Relaxed structures: Sc2Pd2Ga

One point defect at a time was put into Sc2Pd2Ga: Pd vacancy; Ga-on-Pd antisite; Ga interstitial. The perfect cell has 30 atoms. Its lattice was held, and the atoms relaxed.

Sc2Pd2Ga (Immm), relaxed in PBEsol:
{"group": "Immm", "cell": {"a": 4.26, "b": 5.427, "c": 7.657}, "sites": [["Ga", "2b", 0, 0.5, 0.5], ["Pd", "4g", 0, 0.2618, 0], ["Sc", "4i", 0, 0, 0.3008]]}

A neutral Pd vacancy in Sc2Pd2Ga (Immm), 30-atom cell, relaxed in r2SCAN:
29
Lattice="8.5788 0 0 4.2894 0 7.7015 2.1447 -8.2093 3.8508" pbc="T T T"
Sc 6.439 -2.694 1.511
Sc 2.144 -2.763 1.612
Sc 4.296 -0.016 2.349
Ga 8.61 -2.766 3.816
Ga 4.257 -8.171 3.878
Pd 6.434 -6.765 3.851
Pd 2.145 -4.488 3.851
Pd 6.434 -4.144 3.851
Ga 4.258 -2.766 3.886
Pd 2.145 -1.301 3.851
Pd 6.434 -1.3 3.851
Sc 4.353 -5.457 5.403
Sc 8.512 -5.448 5.403
Sc 8.573 -0.016 5.353
Sc 10.72 -8.123 6.017
Sc 10.724 -2.763 6.09
Sc 6.429 -2.694 6.191
Ga 10.717 -5.468 7.554
Pd 4.289 -6.909 7.702
Pd 8.579 -6.903 7.702
Pd 4.289 -4.065 7.702
Pd 8.579 -4.014 7.702
Pd 4.289 -1.466 7.702
Pd 8.579 -1.408 7.702
Ga 6.441 -5.468 7.849
Sc 6.438 -8.123 9.386
Sc 12.805 -5.457 10
Sc 8.646 -5.448 10
Ga 12.901 -8.171 11.525

A neutral Pd vacancy in Sc2Pd2Ga (Immm), 30-atom cell, relaxed in PBEsol:
29
Lattice="8.52 0 0 4.26 0 7.6571 2.13 -8.1406 3.8286" pbc="T T T"
Sc 6.392 -2.673 1.498
Sc 2.131 -2.732 1.59
Sc 4.268 -0.015 2.34
Pd 6.39 -6.712 3.829
Pd 2.13 -4.447 3.829
Pd 6.39 -4.109 3.829
Ga 8.553 -2.745 3.792
Pd 2.13 -1.296 3.829
Pd 6.39 -1.292 3.829
Ga 4.22 -8.097 3.857
Ga 4.227 -2.745 3.865
Sc 8.512 -0.015 5.317
Sc 4.325 -5.413 5.367
Sc 8.452 -5.403 5.367
Sc 10.644 -8.058 5.992
Sc 10.649 -2.732 6.067
Sc 6.388 -2.673 6.159
Ga 10.644 -5.421 7.506
Pd 4.26 -6.853 7.657
Pd 8.52 -6.844 7.657
Pd 4.26 -4.034 7.657
Pd 8.52 -3.983 7.657
Pd 4.26 -1.454 7.657
Pd 8.52 -1.393 7.657
Ga 6.396 -5.421 7.809
Sc 6.396 -8.058 9.322
Sc 8.588 -5.403 9.948
Sc 12.715 -5.413 9.947
Ga 12.82 -8.097 11.457

A neutral Ga-on-Pd antisite in Sc2Pd2Ga (Immm), 30-atom cell, relaxed in r2SCAN:
30
Lattice="8.5788 0 0 4.2894 0 7.7015 2.1447 -8.2093 3.8508" pbc="T T T"
Sc 2.149 -2.717 1.534
Sc 6.43 -2.729 1.544
Sc 8.58 -0.05 2.332
Ga 8.615 -8.165 3.843
Ga 4.28 -2.757 3.848
Ga 4.253 -8.165 3.859
Pd 6.434 -6.772 3.851
Ga 2.145 -6.664 3.851
Pd 2.145 -4.189 3.851
Pd 6.434 -4.166 3.851
Ga 8.588 -2.757 3.853
Pd 2.145 -1.301 3.851
Pd 6.434 -1.312 3.851
Sc 4.303 -5.476 5.41
Sc 8.564 -5.478 5.415
Sc 4.289 -0.05 5.369
Sc 6.433 -8.196 6.148
Sc 6.438 -2.729 6.158
Sc 10.719 -2.717 6.167
Ga 6.438 -5.483 7.639
Pd 4.289 -6.916 7.702
Pd 8.579 -6.921 7.702
Pd 4.289 -4.066 7.702
Pd 8.579 -4.038 7.702
Pd 4.289 -1.464 7.702
Pd 8.579 -1.437 7.702
Ga 10.72 -5.483 7.764
Sc 10.724 -8.196 9.255
Sc 8.594 -5.478 9.988
Sc 12.855 -5.476 9.993

A neutral Ga-on-Pd antisite in Sc2Pd2Ga (Immm), 30-atom cell, relaxed in PBEsol:
30
Lattice="8.52 0 0 4.26 0 7.6571 2.13 -8.1406 3.8286" pbc="T T T"
Sc 2.136 -2.697 1.52
Sc 6.384 -2.706 1.526
Sc 8.52 -0.055 2.322
Ga 4.23 -8.102 3.838
Ga 8.55 -8.102 3.819
Pd 6.39 -6.717 3.829
Ga 2.13 -6.611 3.829
Pd 2.13 -4.147 3.829
Pd 6.39 -4.13 3.829
Ga 4.253 -2.731 3.833
Ga 8.527 -2.731 3.824
Pd 2.13 -1.292 3.829
Pd 6.39 -1.303 3.829
Sc 4.26 -0.055 5.335
Sc 4.277 -5.428 5.372
Sc 8.502 -5.431 5.376
Sc 6.39 -8.127 6.121
Sc 6.396 -2.706 6.131
Sc 10.644 -2.697 6.137
Ga 6.394 -5.438 7.625
Pd 4.26 -6.856 7.657
Pd 8.52 -6.863 7.657
Ga 10.646 -5.438 7.689
Pd 4.26 -4.029 7.657
Pd 8.52 -4.007 7.657
Pd 4.26 -1.444 7.657
Pd 8.52 -1.423 7.657
Sc 10.65 -8.127 9.193
Sc 8.538 -5.431 9.938
Sc 12.763 -5.428 9.942

A neutral Ga interstitial in Sc2Pd2Ga (Immm), 30-atom cell, relaxed in r2SCAN:
31
Lattice="8.5788 0 0 4.2894 0 7.7015 2.1447 -8.2093 3.8508" pbc="T T T"
Ga 6.528 -0.051 0.033
Sc 2.546 -2.734 1.424
Sc 6.169 -2.79 1.502
Sc 4.35 -0.048 2.33
Ga 8.669 -2.791 2.646
Ga 2.138 -4.229 3.808
Pd 6.538 -4.214 3.791
Pd 2.17 -1.359 3.797
Pd 6.59 -1.376 3.79
Pd 6.492 -6.844 3.866
Pd 2.205 -6.722 3.857
Ga 4.325 -2.816 3.85
Pd 8.699 -2.867 5.067
Sc 8.576 -5.604 5.416
Sc 4.381 -5.463 5.434
Sc 4.358 -0.088 5.414
Sc 8.635 -0.037 5.355
Sc 6.261 -2.78 6.115
Sc 10.801 -8.11 6.174
Sc 11.076 -2.699 6.21
Pd 8.649 -4.107 7.595
Pd 8.653 -1.47 7.566
Pd 8.624 -6.97 7.729
Pd 4.364 -6.946 7.699
Ga 6.496 -5.524 7.698
Ga 6.48 -0.002 7.671
Ga 10.796 -5.503 7.809
Pd 12.956 -4.079 7.863
Pd 4.388 -1.469 7.872
Sc 12.887 -5.666 10.034
Sc 8.674 -5.533 10.02

A neutral Ga interstitial in Sc2Pd2Ga (Immm), 30-atom cell, relaxed in PBEsol:
31
Lattice="8.52 0 0 4.26 0 7.6571 2.13 -8.1406 3.8286" pbc="T T T"
Ga 6.479 -0.056 0.036
Sc 2.537 -2.707 1.42
Sc 6.108 -2.766 1.488
Sc 4.323 -0.05 2.323
Ga 8.597 -2.759 2.608
Pd 6.442 -6.789 3.837
Pd 2.192 -6.679 3.829
Ga 2.119 -4.194 3.791
Pd 6.501 -4.176 3.768
Ga 4.303 -2.785 3.84
Pd 2.148 -1.354 3.772
Pd 6.551 -1.369 3.77
Pd 8.64 -2.844 5.032
Sc 8.58 -0.035 5.307
Sc 8.508 -5.565 5.374
Sc 4.359 -5.413 5.397
Sc 4.329 -0.096 5.373
Sc 10.725 -8.026 6.145
Sc 6.215 -2.757 6.094
Sc 11.009 -2.678 6.179
Pd 8.588 -4.072 7.537
Pd 8.591 -1.456 7.506
Ga 6.438 -0.008 7.635
Pd 4.339 -6.887 7.651
Pd 8.566 -6.91 7.686
Ga 6.454 -5.474 7.695
Ga 10.723 -5.45 7.743
Pd 12.867 -4.045 7.832
Pd 12.877 -1.452 7.836
Sc 12.798 -5.629 9.985
Sc 8.614 -5.483 9.969
